Tetragonal Fe8Co2SnGe from first principles

Fe8Co2SnGe was modelled from Fe4CoGa (P4/mmm) by replacing 50% of the Ga by Sn in an ordered pattern, then replacing Ga by Ge.

Method
The DFT code relaxed the cell in r2SCAN, with the DFT code's soft PAW datasets, plane waves to 500 eV, Gaussian smearing of 0.1 eV. A copy was also relaxed with the hybrid HSE06.

Computing times, on virtual CPUs of a shared AMD EPYC server
Method | k-points | One run
r2SCAN | 8×8×8 | 2 min on 2 CPUs
r2SCAN+rVV10 | 8×8×8 | 65 s on 2 CPUs
HSEsol | 8×8×8 | 2.4 min on 16 CPUs
HSE06 | 8×8×8 | 2.8 min on 16 CPUs
One run is the wall time to compute the 12-atom cell from scratch, at fixed geometry with those k-points, plus any analysis of its bands, orbitals and charges, which differs between methods.

r2SCAN tends to overstate a metal's moments. HSE06 tends to make a metal's bands too wide and its moments too large, so a GGA is often nearer to measurement. Bulk Fe8Co2SnGe was computed with parallel spins. At its relaxed geometry under PBEsol, the lower of two antiparallel starts ends within 15 meV per magnetic atom, so the true order is left open. That test may not hold for r2SCAN, which finds much larger moments.

Structure
The crystal is tetragonal (I4/mmm). Its primitive cell in POSCAR format:
Fe8Co2SnGe
1.0
-3.0228 3.0228 0
-3.0228 -3.0228 0
3.0228 0 8.2692
Fe Co Sn Ge
8 2 1 1
Direct
0.1599 0.1599 0.3199
0.6599 0.6599 0.3199
0.3401 0.3401 0.6801
0.8401 0.8401 0.6801
0.08 0.58 0.16
0.5817 0.0817 0.1634
0.42 0.92 0.84
0.9183 0.4183 0.8366
0 0 0
0.5 0.5 0
0.25 0.75 0.5
0.75 0.25 0.5

Properties
Property | Method and value
Formation energy (eV/atom) | r2SCAN gives 0.067, HSE06 gives −0.014
Spin moment per atom (μB) | r2SCAN gives 2.07, HSE06 gives 2.28
Volume per atom (Å³) | r2SCAN gives 12.59, HSE06 gives 13.26

It has no band gap in r2SCAN, and the states at the Fermi level are mainly Fe d. It has none in HSEsol or HSE06 either.

Stability
At 0 K, r2SCAN finds no imaginary vibration at the zone centre. In r2SCAN it is unstable against its elements.